AuCoAsO4 (P21/c)

The starting structure is that of AgCuPO4 (P21/c), with Cu replaced by Co, P replaced by As, and Ag replaced by Au.

Method
VASP relaxed the atoms and the lattice in PBE+U, with PBE PAW potentials (O, Co, As, Au), a 520 eV cutoff, Gaussian smearing of 0.05 eV, U = 3.32 eV on Co d and 3×5×3 k-points along the computed cell's own vectors. r2SCAN was run once at that geometry, with no U, from the same starting spins. The spins are collinear and spin–orbit coupling is left out, so no moment has an orbital part. An atom's moment is the part within a sphere round it, so the atoms' moments needn't add up to the cell's. In a test, such moments on V to Ni lay typically 0.2 to 0.4 μB from measured ordered moments. In a test, a search of spin orders like the one below ended with antiparallel spins for three in four known antiferromagnets, and with parallel ones for seven in eight ferromagnets.

Computing times, on virtual CPUs of a shared Intel Xeon server
Method | k-points | Work | Runs | Total CPU time
PBE+U (VASP) | 3×5×3 | 1 cell of 28 atoms, relaxed | 7 | 7.6 h
r2SCAN (VASP) | 3×5×3 | 1 cell of 28 atoms, fixed geometry | 1 | 96 min
A total includes any relaxation, mostly from another method's geometry, and further runs for band edges, spin states, other properties or references, whose cells and meshes can differ.

The atoms moved far, or the cell changed much in shape, as it relaxed. So its bonds may not be those of the starting structure. The PBE+U formation energy is against the pure elements, each relaxed by the same method but with no U on Co. It includes the fitted corrections of Wang et al. (2021) that the Materials Project uses: −0.687 eV for each O and −1.638 eV for each Co. In a test on known compounds, such values lay typically 0.05 eV per atom from measured enthalpies, and over 0.18 in one case of ten. It doesn't show whether the crystal is stable against other compounds.

Structure
The crystal is monoclinic (P21/c). Its 28-atom cell in POSCAR format:
AuCoAsO4
1.0
9.9588 0 3.1772
0 5.1087 0
1.6851 0 9.9132
O Co As Au
16 4 4 4
Direct
0.7537 0.6326 0.8544
0.2463 0.1326 0.6456
0.2463 0.3674 0.1456
0.7537 0.8674 0.3544
0.6092 0.5832 0.1652
0.3908 0.0832 0.3348
0.3908 0.4168 0.8348
0.6092 0.9168 0.6652
0.8546 0.2607 0.004
0.1454 0.7607 0.496
0.1454 0.7393 0.996
0.8546 0.2393 0.504
0.59 0.1917 0.9877
0.41 0.6917 0.5123
0.41 0.8083 0.0123
0.59 0.3083 0.4877
0.3865 0.3917 0.647
0.6135 0.8917 0.853
0.6135 0.6083 0.353
0.3865 0.1083 0.147
0.7083 0.4132 0.0053
0.2917 0.9132 0.4947
0.2917 0.5868 0.9947
0.7083 0.0868 0.5053
0.0392 0.306 0.3125
0.9608 0.806 0.1875
0.9608 0.694 0.6875
0.0392 0.194 0.8125

Spin moments in μB, in the same order of atoms:
PBE+U: −0.03 0.03 0.03 −0.03 −0.04 0.04 0.04 −0.04 0.00 0.00 0.00 0.00 −0.01 0.01 0.01 −0.01 2.70 −2.70 −2.70 2.70 −0.01 0.01 0.01 −0.01 0.01 −0.01 −0.01 0.01
r2SCAN: −0.04 0.04 0.04 −0.04 −0.06 0.06 0.06 −0.06 0.00 0.00 0.00 0.00 −0.01 0.01 0.01 −0.01 2.66 −2.66 −2.66 2.66 −0.01 0.01 0.01 −0.01 0.01 −0.01 −0.01 0.01

Results
Property | Method and value
Net spin moment of the 28-atom cell | PBE+U gives 0.00 μB, r2SCAN gives 0.00 μB
Formation energy | PBE+U gives −1.253 eV/atom
Volume | PBE+U gives 17.04 Å³ per atom

In PBE+U the state given has antiparallel spins that cancel, and a gap at the computed k-points. Its spins started with sizes of 4 μB on Co. The crystal was first relaxed from a start with parallel spins, and two other patterns of signs were then tried at that geometry. The lower lay 4 meV per atom of Co below the first state, so it was relaxed in its turn and is the one given. The first had parallel spins, with a net moment of 12.00 μB for this cell. So small a difference leaves the true order open. The relaxation kept the symmetry of the atoms and their starting spins. Any distortions of under 0.02 Å were then averaged out.